Relaxed structures: Ga4Al3P4As3

One point defect at a time was put into Ga4Al3P4As3: P-on-Ga antisite (site 3 of 4); P-on-As antisite (next to 2 Al and 2 Ga); O interstitial. The perfect cell has 42 atoms. Its lattice was held, and the atoms relaxed.

Ga4Al3P4As3 (Cm), relaxed in HSE06:
{"group": "Cm", "cell": {"a": 17.123, "b": 3.932, "c": 9.628, "beta": 111.94}, "sites": [["Al", "2a", 0.2088, 0.5, 0.1386], ["Al", "2a", 0.363, 0.5, 0.5776], ["Al", "2a", 0.4276, 0, 0.2776], ["As", "2a", 0.0713, 0.5, 0.464], ["As", "2a", 0.2881, 0, 0.611], ["As", "2a", 0.3548, 0.5, 0.318], ["Ga", "2a", 0.0735, 0.5, 0.721], ["Ga", "2a", 0.1442, 0, 0.4234], ["Ga", "2a", 0.2849, 0, 0.8634], ["Ga", "2a", 0.4982, 0.5, 0.9981], ["P", "2a", 0.0033, 0, 0.7545], ["P", "2a", 0.1398, 0, 0.1737], ["P", "2a", 0.2145, 0.5, 0.8965], ["P", "2a", 0.428, 0, 0.0323]]}

Ga4Al3P4As3 (Cm), relaxed in PBEsol:
{"group": "Cm", "cell": {"a": 17.067, "b": 3.92, "c": 9.598, "beta": 111.93}, "sites": [["Al", "2a", 0.2083, 0.5, 0.1385], ["Al", "2a", 0.3635, 0.5, 0.5782], ["Al", "2a", 0.4276, 0, 0.2771], ["As", "2a", 0.0714, 0.5, 0.4645], ["As", "2a", 0.288, 0, 0.6113], ["As", "2a", 0.3546, 0.5, 0.3178], ["Ga", "2a", 0.074, 0.5, 0.7215], ["Ga", "2a", 0.1442, 0, 0.4236], ["Ga", "2a", 0.2848, 0, 0.8634], ["Ga", "2a", 0.4979, 0.5, 0.9976], ["P", "2a", 0.0041, 0, 0.7551], ["P", "2a", 0.1391, 0, 0.1738], ["P", "2a", 0.2147, 0.5, 0.8965], ["P", "2a", 0.4279, 0, 0.0311]]}

A neutral P-on-Ga antisite (site 3 of 4) in Ga4Al3P4As3 (Cm), 42-atom cell, relaxed in HSE06:
42
Lattice="-3.6011 0 8.9295 8.5615 -5.8977 0.0036 8.5615 5.8977 0.0036" pbc="T T T"
Ga 8.571 -1.971 0.034
Ga 8.571 1.971 0.034
Ga 0.097 0 0.103
P 13.069 -1.927 0.902
P 4.51 0 0.921
P 13.069 1.927 0.902
Ga 11.677 0 1.13
Ga 3.216 -1.985 1.23
Ga 3.216 1.985 1.23
P 7.559 -2 2.197
P 7.559 2 2.197
P 16.207 0 2.255
Ga 6.262 -3.981 2.487
Ga 6.285 0 2.478
Ga 6.262 3.981 2.487
As 10.658 0 3.295
As 2.229 -1.991 3.474
As 2.229 1.991 3.474
Al 9.352 -1.949 3.726
Al 9.352 1.949 3.726
Al 0.864 0 3.802
As 5.387 0 4.759
As 5.443 -3.974 4.852
As 5.443 3.974 4.852
Ga 3.998 -1.99 5.162
P 12.588 0 5.234
Ga 3.998 1.99 5.162
As 8.612 -1.947 6.075
As 0.06 0 6.111
As 8.612 1.947 6.075
Al 7.182 0 6.406
Al 7.252 -3.929 6.499
Al 7.252 3.929 6.499
P 3.189 -1.975 7.386
P 3.189 1.975 7.386
P 11.877 0 7.452
Al 10.473 -1.945 7.682
Al 1.899 0 7.709
Al 10.473 1.945 7.682
P 6.255 0 8.565
P 6.33 -3.918 8.672
P 6.33 3.918 8.672

A neutral P-on-Ga antisite (site 3 of 4) in Ga4Al3P4As3 (Cm), 42-atom cell, relaxed in PBEsol:
42
Lattice="-3.5884 0 8.9018 8.5333 -5.8794 0.0043 8.5333 5.8794 0.0043" pbc="T T T"
Ga 8.555 -1.962 0.031
Ga 8.555 1.962 0.031
Ga 0.069 0 0.084
P 13.023 -1.944 0.912
P 4.493 0 0.924
P 13.023 1.944 0.912
Ga 11.683 0 1.142
Ga 3.194 -1.968 1.225
Ga 3.194 1.968 1.225
P 7.556 -1.973 2.184
P 16.138 0 2.234
P 7.556 1.973 2.184
Ga 6.259 -3.946 2.465
Ga 6.264 0 2.473
Ga 6.259 3.946 2.465
As 10.686 0 3.341
As 2.222 -1.971 3.464
As 2.222 1.971 3.464
Al 9.33 -1.957 3.738
Al 9.33 1.957 3.738
Al 0.838 0 3.789
As 5.419 -3.934 4.788
As 5.376 0 4.75
As 5.419 3.934 4.788
Ga 3.99 -1.974 5.142
Ga 3.99 1.974 5.142
P 12.517 0 5.158
As 8.578 -1.953 6.071
As 0.052 0 6.097
As 8.578 1.953 6.071
Al 7.164 0 6.403
Al 7.2 -3.924 6.468
Al 7.2 3.924 6.468
P 3.194 -1.966 7.363
P 11.785 0 7.445
P 3.194 1.966 7.363
Al 10.437 -1.946 7.673
Al 1.901 0 7.686
Al 10.437 1.946 7.673
P 6.297 -3.912 8.647
P 6.257 0 8.575
P 6.297 3.912 8.647

A neutral P-on-Ga antisite (site 3 of 4) in Ga4Al3P4As3 (Cm), 42-atom cell, relaxed in r2SCAN:
42
Lattice="-3.5955 0 8.9163 8.5482 -5.8892 0.0036 8.5482 5.8892 0.0036" pbc="T T T"
Ga 8.567 -1.965 0.026
Ga 8.567 1.965 0.026
Ga 0.066 0 0.087
P 13.046 -1.948 0.916
P 4.503 0 0.925
P 13.046 1.948 0.916
Ga 11.697 0 1.142
Ga 3.197 -1.971 1.231
Ga 3.197 1.971 1.231
P 7.575 -1.979 2.188
P 16.175 0 2.245
P 7.575 1.979 2.188
Ga 6.272 -3.954 2.471
Ga 6.278 0 2.478
Ga 6.272 3.954 2.471
As 10.683 0 3.323
As 2.226 -1.974 3.474
As 2.226 1.974 3.474
Al 9.353 -1.96 3.742
Al 9.353 1.96 3.742
Al 0.846 0 3.802
As 5.433 -3.94 4.799
As 5.387 0 4.758
As 5.433 3.94 4.799
Ga 3.999 -1.977 5.148
Ga 3.999 1.977 5.148
P 12.541 0 5.173
As 8.593 -1.954 6.075
As 0.048 0 6.106
As 8.593 1.954 6.075
Al 7.18 0 6.405
Al 7.217 -3.928 6.474
Al 7.217 3.928 6.474
P 3.192 -1.97 7.371
P 3.192 1.97 7.371
P 11.792 0 7.478
Al 10.447 -1.951 7.687
Al 1.896 0 7.695
Al 10.447 1.951 7.687
P 6.269 0 8.574
P 6.31 -3.92 8.654
P 6.31 3.92 8.654

A neutral P-on-As antisite (next to 2 Al and 2 Ga) in Ga4Al3P4As3 (Cm), 42-atom cell, relaxed in HSE06:
42
Lattice="-3.6011 0 8.9295 8.5615 -5.8977 0.0036 8.5615 5.8977 0.0036" pbc="T T T"
Ga 8.585 -1.964 0.021
Ga 8.585 1.964 0.021
P 13.074 -1.96 0.944
P 4.519 0 0.929
P 13.074 1.96 0.944
Ga 3.193 -1.966 1.223
Ga 3.193 1.966 1.223
Ga 11.735 0 1.283
P 7.637 -1.958 2.204
P 16.185 0 2.187
P 7.637 1.958 2.204
Ga 6.308 -3.926 2.498
Ga 6.301 0 2.5
Ga 6.308 3.926 2.498
As 2.225 -1.977 3.475
P 10.791 0 3.478
As 2.225 1.977 3.475
Al 9.424 -1.916 3.769
Al 0.823 0 3.766
Al 9.424 1.916 3.769
As 5.396 -3.94 4.783
As 5.412 0 4.8
As 5.396 3.94 4.783
Ga 12.532 0 5.113
Ga 4.014 -1.966 5.153
Ga 4.014 1.966 5.153
As 8.594 -1.962 6.081
As 0.03 0 6.086
As 8.594 1.962 6.081
Al 7.196 -3.932 6.442
Al 7.196 3.932 6.442
Al 7.204 0 6.468
P 3.187 -1.97 7.385
P 11.745 0 7.365
P 3.187 1.97 7.385
Al 10.434 -1.961 7.703
Al 1.883 0 7.695
Al 10.434 1.961 7.703
P 6.313 -3.929 8.638
P 6.313 3.929 8.638
P 6.316 0 8.664
Ga -3.576 0 8.927

A neutral P-on-As antisite (next to 2 Al and 2 Ga) in Ga4Al3P4As3 (Cm), 42-atom cell, relaxed in PBEsol:
42
Lattice="-3.5884 0 8.9018 8.5333 -5.8794 0.0043 8.5333 5.8794 0.0043" pbc="T T T"
Ga 8.559 -1.958 0.027
Ga 0.027 0 0
Ga 8.559 1.958 0.027
P 13.026 -1.954 0.944
P 4.5 0 0.928
P 13.026 1.954 0.944
Ga 3.184 -1.959 1.22
Ga 3.184 1.959 1.22
Ga 11.699 0 1.282
P 7.601 -1.951 2.193
P 16.12 0 2.175
P 7.601 1.951 2.193
Ga 6.282 -3.914 2.487
Ga 6.275 0 2.489
Ga 6.282 3.914 2.487
As 2.22 -1.97 3.463
P 10.76 0 3.466
As 2.22 1.97 3.463
Al 0.815 0 3.749
Al 9.39 -1.909 3.753
Al 9.39 1.909 3.753
As 5.377 -3.929 4.765
As 5.394 0 4.782
As 5.377 3.929 4.765
Ga 4.002 -1.96 5.135
Ga 12.49 0 5.095
Ga 4.002 1.96 5.135
As 8.57 -1.957 6.064
As 0.034 0 6.07
As 8.57 1.957 6.064
Al 7.171 -3.92 6.427
Al 7.171 3.92 6.427
Al 7.18 0 6.454
P 11.719 0 7.341
P 3.19 -1.964 7.362
P 3.19 1.964 7.362
Al 10.408 -1.954 7.682
Al 1.887 0 7.673
Al 10.408 1.954 7.682
P 6.291 -3.916 8.623
P 6.295 0 8.649
P 6.291 3.916 8.623

A neutral P-on-As antisite (next to 2 Al and 2 Ga) in Ga4Al3P4As3 (Cm), 42-atom cell, relaxed in r2SCAN:
42
Lattice="-3.5955 0 8.9163 8.5482 -5.8892 0.0036 8.5482 5.8892 0.0036" pbc="T T T"
Ga 8.571 -1.962 0.024
Ga 0.024 0 0
Ga 8.571 1.962 0.024
P 13.051 -1.958 0.944
P 4.509 0 0.929
P 13.051 1.958 0.944
Ga 3.187 -1.963 1.224
Ga 3.187 1.963 1.224
Ga 11.717 0 1.283
P 7.621 -1.955 2.2
P 16.156 0 2.184
P 7.621 1.955 2.2
Ga 6.294 -3.921 2.493
Ga 6.288 0 2.495
Ga 6.294 3.921 2.493
As 2.223 -1.974 3.47
P 10.777 0 3.474
As 2.223 1.974 3.47
Al 9.41 -1.915 3.764
Al 0.823 0 3.761
Al 9.41 1.915 3.764
As 5.388 -3.935 4.774
As 5.403 0 4.791
As 5.388 3.935 4.774
Ga 4.01 -1.963 5.142
Ga 12.516 0 5.103
Ga 4.01 1.963 5.142
As 8.581 -1.96 6.073
As 0.03 0 6.077
As 8.581 1.96 6.073
Al 7.185 -3.927 6.433
Al 7.185 3.927 6.433
Al 7.193 0 6.458
P 3.187 -1.967 7.371
P 11.732 0 7.352
P 3.187 1.967 7.371
Al 10.42 -1.958 7.691
Al 1.882 0 7.682
Al 10.42 1.958 7.691
P 6.302 -3.923 8.63
P 6.302 3.923 8.63
P 6.305 0 8.654

A neutral O interstitial in Ga4Al3P4As3 (Cm), 42-atom cell, relaxed in HSE06:
43
Lattice="-3.6011 0 8.9295 8.5615 -5.8977 0.0036 8.5615 5.8977 0.0036" pbc="T T T"
Ga 0.011 0.02 0.052
Ga 8.572 1.946 0.056
P 4.388 0.034 0.88
P 12.949 1.932 0.884
P 13.097 -1.966 1.028
Ga 3.122 -1.966 1.222
Ga 11.702 -0.049 1.246
Ga 3.14 2.015 1.242
P 7.284 -1.966 1.974
P 16.157 0.026 2.225
P 7.596 1.94 2.221
Ga 6.139 -3.986 2.426
Ga 6.139 0.054 2.426
Ga 6.319 3.932 2.574
O 8.261 -1.966 3.202
As 2.169 -1.966 3.47
As 2.318 1.92 3.548
As 10.879 0.046 3.551
Al 0.804 0.031 3.796
Al 9.366 1.935 3.8
Al 9.685 -1.966 4.118
As 5.449 -3.88 4.797
As 5.449 -0.052 4.797
As 5.419 3.932 4.849
Ga 3.973 -1.966 5.121
Ga 12.655 0.048 5.214
Ga 4.094 1.917 5.21
As -0.001 0.01 6.1
As 8.56 1.956 6.104
As 8.667 -1.966 6.31
Al 7.218 -3.901 6.49
Al 7.218 -0.031 6.49
Al 7.196 3.932 6.494
P 3.114 -1.966 7.331
P 11.763 0.016 7.42
P 3.201 1.95 7.417
Al 1.845 0.016 7.69
Al 10.407 1.95 7.694
Al 10.511 -1.966 7.838
P 6.267 -3.901 8.664
P 6.267 -0.03 8.664
P 6.26 3.932 8.66
Ga 4.898 -1.966 8.871

A neutral O interstitial in Ga4Al3P4As3 (Cm), 42-atom cell, relaxed in PBEsol:
43
Lattice="-3.5884 0 8.9018 8.5333 -5.8794 0.0043 8.5333 5.8794 0.0043" pbc="T T T"
Ga 0.016 0.021 0.053
Ga 8.549 1.938 0.058
P 4.363 0.035 0.871
P 12.896 1.924 0.875
P 13.057 -1.96 1.031
Ga 3.113 -1.96 1.22
Ga 11.665 -0.053 1.235
Ga 3.132 2.013 1.23
P 7.248 -1.96 1.976
P 16.093 0.026 2.21
P 7.559 1.933 2.206
Ga 6.108 -3.978 2.406
Ga 6.108 0.058 2.406
Ga 6.297 3.92 2.569
O 8.168 -1.96 3.263
As 2.162 -1.96 3.458
As 10.846 0.046 3.53
As 2.313 1.914 3.526
Al 0.795 0.033 3.775
Al 9.329 1.927 3.779
Al 9.653 -1.96 4.112
As 5.434 -3.863 4.772
As 5.434 -0.056 4.772
As 5.401 3.92 4.833
Ga 3.959 -1.96 5.107
Ga 12.618 0.051 5.19
Ga 4.085 1.908 5.186
As 0.004 0.01 6.079
As 8.537 1.95 6.083
As 8.652 -1.96 6.31
Al 7.196 -3.886 6.47
Al 7.196 -0.033 6.47
Al 7.173 3.92 6.48
P 3.12 -1.96 7.317
P 11.742 0.019 7.392
P 3.208 1.941 7.387
Al 1.849 0.016 7.666
Al 10.383 1.944 7.67
Al 10.501 -1.96 7.825
P 6.247 -3.888 8.643
P 6.247 -0.031 8.643
P 6.237 3.92 8.644
Ga 4.892 -1.96 8.863

A neutral O interstitial in Ga4Al3P4As3 (Cm), 42-atom cell, relaxed in r2SCAN:
43
Lattice="-3.5955 0 8.9163 8.5482 -5.8892 0.0036 8.5482 5.8892 0.0036" pbc="T T T"
Ga 0.011 0.02 0.053
Ga 8.56 1.943 0.056
P 4.378 0.035 0.879
P 12.926 1.928 0.883
P 13.076 -1.963 1.028
Ga 3.117 -1.963 1.223
Ga 11.683 -0.05 1.245
Ga 3.135 2.013 1.241
P 7.268 -1.963 1.973
P 16.129 0.026 2.22
P 7.581 1.937 2.216
Ga 6.126 -3.981 2.418
Ga 6.126 0.055 2.418
Ga 6.306 3.926 2.57
O 8.225 -1.963 3.221
As 2.168 -1.963 3.466
As 10.861 0.043 3.544
As 2.313 1.92 3.54
Al 0.804 0.032 3.789
Al 9.352 1.932 3.793
Al 9.668 -1.963 4.114
As 5.441 -3.874 4.785
As 5.441 -0.052 4.785
As 5.411 3.926 4.84
Ga 3.971 -1.963 5.112
Ga 12.637 0.049 5.2
Ga 4.089 1.915 5.196
As -0.001 0.01 6.09
As 8.547 1.953 6.093
As 8.656 -1.963 6.304
Al 7.208 -3.895 6.479
Al 7.208 -0.031 6.479
Al 7.185 3.926 6.484
P 3.117 -1.963 7.321
P 11.751 0.017 7.405
P 3.203 1.946 7.401
Al 1.844 0.015 7.677
Al 10.393 1.948 7.681
Al 10.5 -1.963 7.827
P 6.257 -3.895 8.654
P 6.257 -0.031 8.654
P 6.25 3.926 8.651
Ga 4.893 -1.963 8.866
